Relaxed structures: Cu2MnGeS4

One point defect at a time was put into Cu2MnGeS4: Ge-on-Mn antisite; Ge vacancy; H interstitial. The perfect cell has 32 atoms. Its lattice was held, and the atoms relaxed.

Cu2MnGeS4 (Pmn21), spin-polarized, relaxed in r2SCAN+rVV10:
{"group": "Pmn2_1", "cell": {"a": 7.538, "b": 6.439, "c": 6.195}, "sites": [["Cu", "4b", 0.2494, 0.8263, 0], ["Ge", "2a", 0, 0.3267, 0.9929], ["Mn", "2a", 0, 0.6604, 0.4935], ["S", "2a", 0, 0.3134, 0.3551], ["S", "2a", 0, 0.6575, 0.8814], ["S", "4b", 0.239, 0.1591, 0.8662]]}

A neutral Ge-on-Mn antisite in Cu2MnGeS4 (Pmn21), 32-atom cell, spin-polarized, relaxed in r2SCAN:
32
Lattice="0 -6.4655 6.2168 0 6.4655 6.2168 -7.57 0 6.2168" pbc="T T T"
Mn 0 -2.302 3.104
Cu -1.898 1.142 3.117
S -1.876 -1.043 3.919
S 0 2.061 3.976
Ge 0 -4.414 6.222
Cu -1.873 -1.149 6.207
Ge 0 2.111 6.231
Cu -5.651 -1.13 6.277
Mn -3.791 2.188 6.261
S 0 -2.285 6.877
S 0 4.249 6.909
S -1.802 1.013 7.013
S -1.807 -5.442 7.06
S -3.763 -2.045 7.147
S -5.763 1.023 7.06
Cu -5.672 1.142 9.334
Cu -1.923 1.122 9.276
Ge -3.866 -2.1 9.392
Ge 0 -2.005 9.411
Ge -3.704 4.366 9.392
S -3.79 -4.232 10.068
S -5.694 -1.043 10.136
S -3.78 2.233 10.068
S 0 1.928 10.189
S -2.217 -0.927 10.262
S -5.353 5.539 10.262
Cu -5.697 -1.149 12.424
Cu -1.919 -1.13 12.494
Mn -3.779 2.188 12.478
S -5.768 1.013 13.23
S -3.807 -2.045 13.364
Cu -5.647 1.122 15.493

A neutral Ge-on-Mn antisite in Cu2MnGeS4 (Pmn21), 32-atom cell, spin-polarized, relaxed in PBEsol:
32
Lattice="0 -6.3906 6.1564 0 6.3906 6.1564 -7.4819 0 6.1564" pbc="T T T"
Mn 0 -2.284 3.056
Cu -1.878 1.126 3.091
S -1.807 -1.028 3.884
S 0 2.055 3.906
Cu -1.853 -1.141 6.143
Ge 0 -4.36 6.163
Cu -5.582 -1.116 6.222
Ge 0 2.096 6.168
Mn -3.746 2.157 6.195
S 0 -2.231 6.843
S -1.816 0.992 6.938
S 0 4.237 6.864
S -1.823 -5.383 7
S -3.717 -2.049 7.048
S -5.658 1.008 7
Cu -5.603 1.126 9.247
Cu -1.898 1.118 9.173
Ge -3.838 -2.091 9.302
Ge 0 -1.934 9.34
Ge -3.644 4.299 9.302
S -3.746 -4.222 10.001
S -5.675 -1.028 10.04
S -3.736 2.168 10.001
S 0 1.924 10.057
S -2.195 -0.896 10.172
S -5.287 5.495 10.172
Cu -5.629 -1.141 12.3
Cu -1.9 -1.116 12.378
Mn -3.736 2.157 12.351
S -5.666 0.992 13.095
S -3.765 -2.049 13.204
Cu -5.584 1.118 15.329

A neutral Ge-on-Mn antisite in Cu2MnGeS4 (Pmn21), 32-atom cell, spin-polarized, relaxed in r2SCAN+rVV10:
32
Lattice="0 -6.4388 6.1949 0 6.4388 6.1949 -7.5377 0 6.1949" pbc="T T T"
Mn 0 -2.308 3.092
Cu -1.885 1.145 3.111
S -1.852 -1.033 3.907
S 0 2.093 3.946
Ge 0 -4.407 6.202
Cu -1.859 -1.151 6.183
Ge 0 2.109 6.2
Mn -3.777 2.175 6.24
Cu -5.626 -1.131 6.257
S 0 -2.284 6.867
S 0 4.236 6.888
S -1.804 -5.428 7.041
S -5.734 1.011 7.041
S -1.794 1.004 6.98
S -3.743 -2.039 7.122
Cu -1.917 1.114 9.233
Cu -5.652 1.145 9.306
Ge -3.86 -2.093 9.361
Ge 0 -1.947 9.374
Ge -3.677 4.346 9.361
S -3.777 -4.22 10.035
S -3.761 2.218 10.035
S -5.685 -1.033 10.102
S -2.222 -0.918 10.234
S 0 1.904 10.151
S -5.316 5.521 10.234
Cu -5.679 -1.151 12.378
Mn -3.761 2.175 12.435
Cu -1.911 -1.131 12.452
S -5.744 1.004 13.175
S -3.794 -2.039 13.317
Cu -5.621 1.114 15.427

A neutral Ge vacancy in Cu2MnGeS4 (Pmn21), 32-atom cell, spin-polarized, relaxed in r2SCAN:
31
Lattice="0 -6.4655 6.2168 0 6.4655 6.2168 -7.57 0 6.2168" pbc="T T T"
Cu -1.899 1.087 3.047
Mn 0 -2.274 3.151
S -1.968 -1.051 3.962
S 0 2.039 4.001
Cu -1.8 -1.12 6.289
Cu -5.627 -1.045 6.251
Mn -3.877 2.133 6.287
Ge 0 2.149 6.255
S 0 4.302 6.948
S 0 -2.229 6.971
S -1.833 1.059 7.03
S -1.871 -5.442 7.064
S -3.765 -2.068 7.107
S -5.699 1.024 7.064
Mn 0 -2.19 9.244
Cu -5.671 1.087 9.263
Cu -1.835 1.168 9.327
Ge -3.787 -2.119 9.373
Ge -3.783 4.347 9.373
S -3.783 -4.262 10.08
S -1.972 -1.035 10.147
S -3.787 2.204 10.08
S -5.598 5.43 10.147
S -5.602 -1.051 10.178
S 0 2.072 10.16
Cu -5.77 -1.12 12.505
Cu -1.943 -1.045 12.467
Mn -3.693 2.133 12.504
S -5.737 1.059 13.247
S -3.805 -2.068 13.324
Cu -5.735 1.168 15.544

A neutral Ge vacancy in Cu2MnGeS4 (Pmn21), 32-atom cell, spin-polarized, relaxed in PBEsol:
31
Lattice="0 -6.3906 6.1564 0 6.3906 6.1564 -7.4819 0 6.1564" pbc="T T T"
Cu -1.875 1.064 3.04
Mn 0 -2.216 3.086
S -1.893 -1.047 3.93
S 0 2.064 3.907
Cu -1.798 -1.123 6.223
Cu -5.561 -1.046 6.176
Mn -3.793 2.116 6.211
Ge 0 2.126 6.189
S 0 4.302 6.91
S -1.961 -5.368 6.997
S 0 -2.172 6.981
S -3.72 -2.088 7
S -5.521 1.022 6.997
S -1.869 1.034 6.958
Mn 0 -2.138 9.181
Cu -5.607 1.064 9.197
Cu -1.831 1.155 9.232
Ge -3.741 -2.111 9.288
Ge -3.741 4.279 9.288
S -3.734 -4.261 10.032
S -1.906 -1.003 10.05
S -3.748 2.129 10.032
S 0 2.12 10.003
S -5.576 5.387 10.05
S -5.589 -1.047 10.086
Cu -1.921 -1.046 12.333
Cu -5.684 -1.123 12.38
Mn -3.689 2.116 12.368
S -5.613 1.034 13.114
S -3.762 -2.088 13.156
Cu -5.651 1.155 15.388

A neutral Ge vacancy in Cu2MnGeS4 (Pmn21), 32-atom cell, spin-polarized, relaxed in r2SCAN+rVV10:
31
Lattice="0 -6.4388 6.1949 0 6.4388 6.1949 -7.5377 0 6.1949" pbc="T T T"
Cu -1.89 1.086 3.029
Mn 0 -2.272 3.148
S -1.956 -1.041 3.947
S 0 2.031 3.985
Cu -5.609 -1.037 6.225
Ge 0 2.14 6.234
Cu -1.789 -1.121 6.263
Mn -3.863 2.121 6.266
S 0 -2.25 6.936
S 0 4.288 6.933
S -1.835 -5.404 7.026
S -5.703 1.034 7.026
S -1.827 1.049 7.013
S -3.752 -2.057 7.076
Mn 0 -2.184 9.203
Cu -5.647 1.086 9.224
Ge -3.77 -2.109 9.339
Cu -1.824 1.168 9.3
Ge -3.768 4.329 9.339
S -3.764 -4.25 10.046
S -3.774 2.189 10.046
S -5.582 -1.041 10.142
S -1.956 -1.028 10.11
S -5.582 5.41 10.11
S 0 2.063 10.165
Cu -1.929 -1.037 12.42
Cu -5.749 -1.121 12.458
Mn -3.675 2.121 12.461
S -5.711 1.049 13.207
S -3.786 -2.057 13.271
Cu -5.714 1.168 15.495

A neutral H interstitial in Cu2MnGeS4 (Pmn21), 32-atom cell, spin-polarized, relaxed in r2SCAN:
33
Lattice="0 -6.4655 6.2168 0 6.4655 6.2168 -7.57 0 6.2168" pbc="T T T"
Cu -1.87 1.037 3.146
S -1.817 -1.141 3.882
S -0.001 2.056 3.976
Cu -1.872 -1.153 6.165
Cu -5.679 -1.123 6.16
Ge -0.009 2.123 6.213
Ge -0.032 -4.362 6.328
Mn -3.801 2.183 6.268
S -0.021 4.267 6.895
S -1.803 1.016 7.004
S -1.843 -5.444 7.079
S -3.777 -2.014 7.1
S -5.779 1.015 7.051
H -6.051 -3.301 8.707
Mn -7.348 -2.412 9.268
Cu -5.68 1.111 9.326
Cu -1.983 1.107 9.269
Ge -3.746 -2.103 9.358
Ge -3.723 4.376 9.364
S -3.811 2.236 10.05
S -3.721 -4.242 10.073
S -1.949 -1.026 10.132
S -5.492 5.541 10.111
S -5.566 -1.033 10.16
S -0.133 1.935 10.316
Cu -5.678 -1.159 12.431
Cu -1.91 -1.103 12.407
Mn -3.788 2.208 12.458
S -7.567 -2.222 13.198
S -5.776 1.016 13.2
S -3.773 -2.039 13.327
Cu -5.745 1.589 15.419
Mn -7.472 -2.134 15.616

A neutral H interstitial in Cu2MnGeS4 (Pmn21), 32-atom cell, spin-polarized, relaxed in PBEsol:
33
Lattice="0 -6.3906 6.1564 0 6.3906 6.1564 -7.4819 0 6.1564" pbc="T T T"
Cu -1.849 1.021 3.112
S -1.748 -1.131 3.842
S -0.006 2.054 3.91
Cu -5.618 -1.109 6.09
Cu -1.851 -1.145 6.1
Ge -0.009 2.106 6.16
Mn -3.758 2.154 6.196
Ge -0.031 -4.297 6.27
S -1.821 0.993 6.935
S -0.015 4.252 6.875
S -1.857 -5.387 7.01
S -3.739 -2.009 6.997
S -5.677 0.998 6.984
H -5.966 -3.199 8.595
Mn -7.261 -2.39 9.179
Cu -5.622 1.096 9.236
Cu -1.962 1.087 9.177
Ge -3.704 -2.093 9.269
Ge -3.679 4.312 9.279
S -3.683 -4.235 10.002
S -1.887 -1.015 10.038
S -3.77 2.168 9.986
S -5.457 5.498 10.007
S -5.545 -1.024 10.064
S -0.134 1.939 10.183
Cu -5.612 -1.147 12.313
Cu -1.886 -1.095 12.287
Mn -3.746 2.18 12.337
S -7.481 -2.156 13.106
S -5.673 1.002 13.079
S -3.728 -2.041 13.169
Cu -5.679 1.556 15.272
Mn -7.377 -2.106 15.468

A neutral H interstitial in Cu2MnGeS4 (Pmn21), 32-atom cell, spin-polarized, relaxed in r2SCAN+rVV10:
33
Lattice="0 -6.4388 6.1949 0 6.4388 6.1949 -7.5377 0 6.1949" pbc="T T T"
Cu -1.861 1.032 3.136
S -1.795 -1.137 3.868
S -0.001 2.053 3.958
Cu -1.864 -1.15 6.141
Cu -5.66 -1.119 6.132
Ge -0.01 2.114 6.191
Mn -3.788 2.172 6.246
Ge -0.035 -4.344 6.309
S -0.023 4.255 6.873
S 0.001 -2.209 6.964
S -5.753 1.006 7.029
S -1.8 1.008 6.979
S -1.842 -5.426 7.057
S -3.764 -2.004 7.071
H -6.018 -3.292 8.671
Mn -7.314 -2.407 9.235
Cu -1.98 1.109 9.232
Ge -3.728 -2.095 9.324
Cu -5.657 1.106 9.293
Ge -3.703 4.363 9.331
S -3.702 -4.23 10.041
S -3.798 2.227 10.018
S -5.546 -1.027 10.125
S -1.937 -1.015 10.094
S -5.463 5.538 10.073
S -0.133 1.922 10.28
Cu -5.658 -1.161 12.385
Cu -1.903 -1.098 12.358
Mn -3.775 2.197 12.416
S -5.75 1.004 13.154
S -3.757 -2.03 13.276
Cu -5.717 1.569 15.368
Mn -7.433 -2.115 15.567
